Relaxed structures: Ge2Sb2Te5

In Ge2Sb2Te5, every Sb atom was replaced by Sc or Ga. Each began in the structure of Ge2Sb2Te5, and the atoms and the lattice relaxed within its symmetry.

Ge2Ga2Te5 (P-3m1), held on the lattice of Ge2Sb2Te5, relaxed in rVV10:
{"group": "P-3m1", "cell": {"a": 4.351, "c": 17.356}, "sites": [["Ga", "2c", 0, 0, 0.3196], ["Ge", "2d", "1/3", "2/3", 0.8954], ["Te", "1a", 0, 0, 0], ["Te", "2d", "1/3", "2/3", 0.1984], ["Te", "2d", "1/3", "2/3", 0.6044]]}
